Relaxed structures: Al4Ga3As7

Shear strain was applied to Al4Ga3As7 between [1-100] and [0001]. The strain is the decrease of the right angle between them, in hundredths of a radian. Indices refer to the conventional cell of the ordered crystal (R3m). On the cubic axes of the simpler crystal in which Ga and Al aren't told apart, [0001] is of the type <111> and [1-100] is of the type <211>. Only the atoms relaxed in the strained cells.

Al4Ga3As7 (R3m), +0.75% shear strain between [1-100] and [0001], relaxed in PBE (VASP):
{"group": "Cm", "cell": {"a": 7.03, "b": 4.059, "c": 23.288, "beta": 95.35}, "sites": [["Al", "2a", 0.0354, 0.5, 0.6074], ["Al", "2a", 0.2497, 0, 0.75], ["Al", "2a", 0.3211, 0.5, 0.4647], ["Al", "2a", 0.464, 0.5, 0.8925], ["As", "2a", 0.0003, 0, 0.9995], ["As", "2a", 0.0717, 0.5, 0.7145], ["As", "2a", 0.1432, 0, 0.4294], ["As", "2a", 0.2146, 0.5, 0.1428], ["As", "2a", 0.286, 0, 0.8571], ["As", "2a", 0.3574, 0.5, 0.5718], ["As", "2a", 0.429, 0, 0.2859], ["Ga", "2a", 0.1072, 0, 0.3219], ["Ga", "2a", 0.1785, 0.5, 0.0356], ["Ga", "2a", 0.3928, 0, 0.1787]]}

Al4Ga3As7 (R3m), +1.5% shear strain between [1-100] and [0001], relaxed in PBE (VASP):
{"group": "Cm", "cell": {"a": 7.03, "b": 4.059, "c": 23.271, "beta": 94.92}, "sites": [["Al", "2a", 0.0352, 0.5, 0.6074], ["Al", "2a", 0.2495, 0, 0.75], ["Al", "2a", 0.3207, 0.5, 0.4647], ["Al", "2a", 0.4638, 0.5, 0.8925], ["As", "2a", 0.0007, 0, 0.9995], ["As", "2a", 0.0719, 0.5, 0.7145], ["As", "2a", 0.1433, 0, 0.4294], ["As", "2a", 0.2148, 0.5, 0.1428], ["As", "2a", 0.2864, 0, 0.8571], ["As", "2a", 0.3577, 0.5, 0.5718], ["As", "2a", 0.4291, 0, 0.2859], ["Ga", "2a", 0.1068, 0, 0.3219], ["Ga", "2a", 0.1784, 0.5, 0.0356], ["Ga", "2a", 0.3925, 0, 0.1787]]}

Al4Ga3As7 (R3m), +2.25% shear strain between [1-100] and [0001], relaxed in PBE (VASP):
{"group": "Cm", "cell": {"a": 7.03, "b": 4.059, "c": 23.254, "beta": 94.49}, "sites": [["Al", "2a", 0.035, 0.5, 0.6074], ["Al", "2a", 0.2493, 0, 0.75], ["Al", "2a", 0.3204, 0.5, 0.4647], ["Al", "2a", 0.4637, 0.5, 0.8925], ["As", "2a", 0.001, 0, 0.9995], ["As", "2a", 0.0723, 0.5, 0.7145], ["As", "2a", 0.1434, 0, 0.4294], ["As", "2a", 0.2149, 0.5, 0.1428], ["As", "2a", 0.2868, 0, 0.8571], ["As", "2a", 0.358, 0.5, 0.5718], ["As", "2a", 0.4291, 0, 0.2859], ["Ga", "2a", 0.1064, 0, 0.3219], ["Ga", "2a", 0.1783, 0.5, 0.0356], ["Ga", "2a", 0.3921, 0, 0.1787]]}
